Relaxed structures: CuAlO2

One point defect at a time was put into CuAlO2: Cu vacancy; Al-on-Cu antisite; F interstitial. The perfect cell has 32 atoms. Its lattice was held, and the atoms relaxed.

A neutral Cu vacancy in CuAlO2 (P63/mmc), 32-atom cell, spin-polarized, relaxed in PBE (VASP):
{"group": "P-6m2", "cell": {"a": 5.764, "c": 11.413}, "sites": [["Al", "2i", "2/3", "1/3", 0.2494], ["Al", "6n", 0.1635, 0.327, 0.2529], ["Cu", "1c", "1/3", "2/3", 0], ["Cu", "3j", 0.3387, 0.1693, 0], ["Cu", "3k", 0.5014, 0.0027, 0.5], ["O", "2g", 0, 0, 0.3306], ["O", "2h", "1/3", "2/3", 0.1659], ["O", "6n", 0.3378, 0.1689, 0.1632], ["O", "6n", 0.5007, 0.0014, 0.3362]]}

A neutral Al-on-Cu antisite in CuAlO2 (P63/mmc), 32-atom cell, relaxed in PBE (VASP):
{"group": "P-6m2", "cell": {"a": 5.764, "c": 11.413}, "sites": [["Al", "1b", 0, 0, 0.5], ["Al", "2i", "2/3", "1/3", 0.2494], ["Al", "6n", 0.1669, 0.3339, 0.248], ["Cu", "1c", "1/3", "2/3", 0], ["Cu", "3j", 0.3342, 0.1671, 0], ["Cu", "3k", 0.0011, 0.5005, 0.5], ["O", "2g", 0, 0, 0.3332], ["O", "2h", "1/3", "2/3", 0.1641], ["O", "6n", 0.0005, 0.5002, 0.3332], ["O", "6n", 0.3335, 0.1668, 0.1643]]}

A neutral F interstitial in CuAlO2 (P63/mmc), 32-atom cell, spin-polarized, relaxed in PBE (VASP):
{"group": "P-6m2", "cell": {"a": 5.764, "c": 11.413}, "sites": [["Al", "2i", "2/3", "1/3", 0.2555], ["Al", "6n", 0.1665, 0.3331, 0.2502], ["Cu", "1b", 0, 0, 0.5], ["Cu", "1c", "1/3", "2/3", 0], ["Cu", "3j", 0.3852, 0.1926, 0], ["Cu", "3k", 0.0059, 0.5029, 0.5], ["F", "1a", 0, 0, 0], ["O", "2g", 0, 0, 0.3345], ["O", "2h", "1/3", "2/3", 0.164], ["O", "6n", 0.0038, 0.5019, 0.3366], ["O", "6n", 0.3421, 0.171, 0.1684]]}
